Relaxed structures: NiCu

The amount of Pt in NiCu was varied, by putting it in place of one Ni atom in cells of 32, 16 and 8 atoms. In each cell the atoms and the lattice relaxed.

Pt substituting for Ni in NiCu (P4/mmm), 6.25% Pt, relaxed in LDA:
{"group": "I4/mmm", "cell": {"a": 9.799, "c": 7.048}, "sites": [["Cu", "16k", 0.1244, 0.3756, 0.25], ["Cu", "16m", 0.1275, 0.1275, 0.2561], ["Ni", "2b", 0, 0, 0.5], ["Ni", "4c", 0, 0.5, 0], ["Ni", "8h", 0.2489, 0.2489, 0], ["Ni", "8i", 0, 0.2551, 0], ["Ni", "8j", 0, 0.2518, 0.5], ["Pt", "2a", 0, 0, 0]]}

Pt substituting for Ni in NiCu (P4/mmm), 12.5% Pt, relaxed in LDA:
{"group": "I4/mmm", "cell": {"a": 6.971, "c": 7.081}, "sites": [["Cu", "16n", 0, 0.2539, 0.2541], ["Ni", "2b", 0, 0, 0.5], ["Ni", "4c", 0, 0.5, 0], ["Ni", "8h", 0.2456, 0.2456, 0.5], ["Pt", "2a", 0, 0, 0]]}

Pt substituting for Ni in NiCu (P4/mmm), 25% Pt, relaxed in LDA:
{"group": "I4/mmm", "cell": {"a": 4.992, "c": 7.149}, "sites": [["Cu", "8f", 0.25, 0.25, 0.25], ["Ni", "2a", 0, 0, 0], ["Ni", "4c", 0, 0.5, 0], ["Pt", "2b", 0, 0, 0.5]]}
